Relaxed structures: CaAlSi

Films of CaAlSi with (100) faces were cut to different thicknesses. Each has the bulk's composition, and bare surfaces. Indices refer to the conventional cell of the ordered crystal (I41md). The in-plane lattice was held at the bulk's, and all atoms relaxed.

CaAlSi (I41md), relaxed in PBEsol:
{"group": "I4_1md", "cell": {"a": 4.203, "c": 14.609}, "sites": [["Al", "4a", 0, 0, 0.5827], ["Ca", "4a", 0, 0, 0.9998], ["Si", "4a", 0, 0, 0.4172]]}

The (100) surface of CaAlSi (I41md), 4.2 Å film, relaxed in PBEsol:
12
Lattice="14.6095 0 0 0 4.2027 0 0 0 15.1013" pbc="T T F"
Ca 11.762 0 5.976
Ca 6.71 2.101 6.215
Si 9.705 2.101 6.564
Al 4.23 0 6.754
Si 13.635 2.101 6.947
Al 8.735 0 7.504
Al 1.431 2.101 7.598
Si 6.33 0 8.154
Al 11.534 2.101 8.347
Si 2.4 0 8.537
Ca 14.015 0 8.886
Ca 4.457 2.101 9.126

The (100) surface of CaAlSi (I41md), 4.2 Å film, relaxed in r2SCAN:
12
Lattice="14.6445 0 0 0 4.2457 0 0 0 15.1013" pbc="T T F"
Ca 11.785 0 5.972
Ca 6.727 2.123 6.188
Si 9.728 2.123 6.65
Al 4.278 0 6.726
Si 13.66 2.123 6.951
Al 8.729 0 7.515
Al 1.406 2.123 7.586
Si 6.338 0 8.151
Al 11.6 2.123 8.376
Si 2.406 0 8.452
Ca 14.05 0 8.914
Ca 4.463 2.123 9.13

The (100) surface of CaAlSi (I41md), 6.3 Å film, relaxed in PBEsol:
18
Lattice="14.6095 0 0 0 4.2027 0 0 0 17.2027" pbc="T T F"
Al 4.842 0 6.29
Al 1.153 2.101 6.333
Si 13.301 2.101 6.388
Ca 11.201 0 6.533
Si 2.406 0 6.621
Ca 7.178 2.101 6.676
Si 6.011 0 8.601
Al 8.516 0 8.601
Ca 14.605 0 8.601
Ca 3.659 2.101 8.601
Si 9.828 2.101 8.601
Al 12.331 2.101 8.601
Ca 7.178 2.101 10.526
Si 2.406 0 10.582
Ca 11.201 0 10.669
Si 13.301 2.101 10.815
Al 4.842 0 10.913
Al 1.153 2.101 10.869

The (100) surface of CaAlSi (I41md), 6.3 Å film, relaxed in r2SCAN:
18
Lattice="14.6445 0 0 0 4.2457 0 0 0 17.2027" pbc="T T F"
Al 4.843 0 6.27
Al 1.162 2.123 6.26
Si 13.345 2.123 6.402
Si 2.395 0 6.525
Ca 11.265 0 6.489
Ca 7.173 2.123 6.652
Ca 0.018 0 8.601
Si 6.022 0 8.601
Al 8.542 0 8.601
Ca 3.641 2.123 8.601
Si 9.837 2.123 8.601
Al 12.363 2.123 8.601
Ca 7.173 2.123 10.551
Si 2.395 0 10.678
Ca 11.265 0 10.714
Si 13.345 2.123 10.801
Al 4.843 0 10.933
Al 1.162 2.123 10.942

The (100) surface of CaAlSi (I41md), 8.4 Å film, relaxed in PBEsol:
24
Lattice="14.6095 0 0 0 4.2027 0 0 0 19.304" pbc="T T F"
Al 4.84 0 6.192
Ca 11.232 0 6.51
Al 1.178 2.101 6.464
Si 13.335 2.101 6.478
Ca 7.143 2.101 6.573
Si 2.423 0 6.709
Si 9.776 2.101 8.326
Si 6.021 0 8.462
Al 8.49 0 8.56
Ca 14.583 0 8.625
Ca 3.673 2.101 8.58
Al 12.248 2.101 8.628
Al 4.943 0 10.676
Ca 10.978 0 10.724
Al 1.186 2.101 10.744
Ca 7.278 2.101 10.679
Si 13.326 2.101 10.842
Si 2.472 0 10.978
Si 9.728 2.101 12.595
Ca 14.448 0 12.731
Si 6.031 0 12.826
Al 8.483 0 12.84
Ca 3.927 2.101 12.794
Al 12.145 2.101 13.112

The (100) surface of CaAlSi (I41md), 8.4 Å film, relaxed in r2SCAN:
24
Lattice="14.6445 0 0 0 4.2457 0 0 0 19.304" pbc="T T F"
Al 4.843 0 6.169
Al 1.179 2.123 6.37
Ca 11.302 0 6.476
Ca 7.143 2.123 6.503
Si 13.381 2.123 6.507
Si 2.407 0 6.602
Si 9.795 2.123 8.323
Si 6.032 0 8.441
Al 8.513 0 8.47
Ca 3.662 2.123 8.54
Ca 14.635 0 8.616
Al 12.278 2.123 8.634
Al 4.955 0 10.67
Ca 7.313 2.123 10.688
Ca 10.985 0 10.764
Al 1.19 2.123 10.834
Si 13.354 2.123 10.864
Si 2.473 0 10.981
Si 9.729 2.123 12.702
Si 6.059 0 12.797
Ca 14.465 0 12.801
Ca 3.98 2.123 12.828
Al 8.502 0 12.934
Al 12.166 2.123 13.135
